Relaxed structures: HfCoNiSi2

Films of HfCoNiSi2 with (100) faces were cut to different thicknesses. Each has the bulk's composition, and bare surfaces. The in-plane lattice was held at the bulk's, and all atoms relaxed.

The (100) surface of HfCoNiSi2 (I-4m2), 3.7 Å film, relaxed in PBEsol (VASP):
10
Lattice="3.6876 0 0 0 9.6295 0 0 0 14.8438" pbc="T T F"
Si 1.844 1.197 5.924
Co 0 2.324 6.311
Si 1.844 8.275 6.498
Ni 0 7.162 6.893
Hf 1.844 5.115 7.176
Hf 0 0.3 7.668
Ni 1.844 2.348 7.95
Si 0 3.461 8.346
Co 1.844 7.139 8.533
Si 0 6.012 8.92

The (100) surface of HfCoNiSi2 (I-4m2), 5.5 Å film, spin-polarized, relaxed in PBEsol (VASP):
15
Lattice="3.6876 0 0 0 9.6295 0 0 0 16.6876" pbc="T T F"
Si 1.844 1.214 6.277
Si 1.844 8.444 6.345
Co 0 2.384 6.558
Ni 0 7.256 6.562
Hf 1.844 4.775 6.765
Hf 0 0.035 8.344
Ni 1.844 2.259 8.344
Si 0 3.61 8.344
Si 0 6.01 8.344
Co 1.844 7.345 8.344
Hf 1.844 4.775 9.922
Co 0 2.384 10.129
Ni 0 7.256 10.125
Si 1.844 8.444 10.342
Si 1.844 1.214 10.411

The (100) surface of HfCoNiSi2 (I-4m2), 7.4 Å film, relaxed in PBEsol (VASP):
20
Lattice="3.6876 0 0 0 9.6295 0 0 0 18.5314" pbc="T T F"
Si 1.844 1.386 6.33
Si 1.844 8.612 6.294
Ni 0 7.434 6.472
Hf 1.844 4.326 6.739
Co 0 2.465 6.787
Si 0 5.898 8.117
Co 1.844 7.163 8.119
Hf 0 0.123 8.249
Ni 1.844 2.309 8.534
Si 0 3.617 8.638
Si 1.844 8.432 9.893
Ni 0 7.124 9.997
Hf 1.844 4.937 10.283
Si 1.844 1.084 10.414
Co 0 2.348 10.413
Co 1.844 7.28 11.745
Hf 0 9.141 11.793
Ni 1.844 2.619 12.059
Si 0 3.797 12.237
Si 0 6.201 12.201
